Hexagonal Ta3Nb2VN6 from first principles

This crystal was built from TaNbN2 (P-6; itself made from TaN by substitution) by replacing 33.3% of the Nb by V in an ordered pattern.

Quantum ESPRESSO relaxed the cell in PBE, with GBRV 1.5 ultrasoft PBE pseudopotentials, cutoffs of 50 Ry for the orbitals and 400 Ry for the density, and Gaussian smearing of 0.1 eV. A copy was also relaxed with the machine-learned potential PET-OMat-S.

Computing times, on virtual CPUs of a shared server
Method | k-points | One run
PBE (Quantum ESPRESSO) | 7×7×6 | 1.9 min on 8 CPUs
r2SCAN+rVV10 (VASP) | 7×7×6 | not given
PET-OMat-S | n/a | under 1 s on 1 CPU
One run is the wall time to compute the 12-atom cell from scratch, at fixed geometry with those k-points, plus any analysis of its bands, orbitals and charges, which differs between methods.

The density of states is a broadened average over interpolated bands, and can be 20% or more from the value at the Fermi level itself.

Property | PBE | PET-OMat-S
Formation energy (eV/atom) | −1.125 | −1.074
Volume per atom (Å³) | 11.20 | 11.30
Bulk modulus (GPa) | n/a | 286
Density of states within 0.4 eV of E_F (states/eV per atom) | 0.17 | n/a

It has no band gap in PBE, and the states at the Fermi level are mainly V d and Ta d.

At 0 K, PET-OMat-S finds no imaginary vibration in a supercell of 48 atoms. Its PBE energy of mixing from TaNbN2 and TaVN2 in the P-6 structure is +9 meV/atom.

The crystal is hexagonal (P-6). Its primitive cell in fractional coordinates:
a, b, c = 5.191, 5.191, 5.758 Å; α, β, γ = 90°, 90°, 120°
N 0.3906 0.9972 0.7535
N 0.6066 0.6094 0.7535
N 0.0028 0.3934 0.7535
N 0.3906 0.9972 0.2465
N 0.6066 0.6094 0.2465
N 0.0028 0.3934 0.2465
V 0.3333 0.6667 0
Nb 0.6667 0.3333 0
Nb 0.3333 0.6667 0.5
Ta 0 0 0.7483
Ta 0 0 0.2517
Ta 0.6667 0.3333 0.5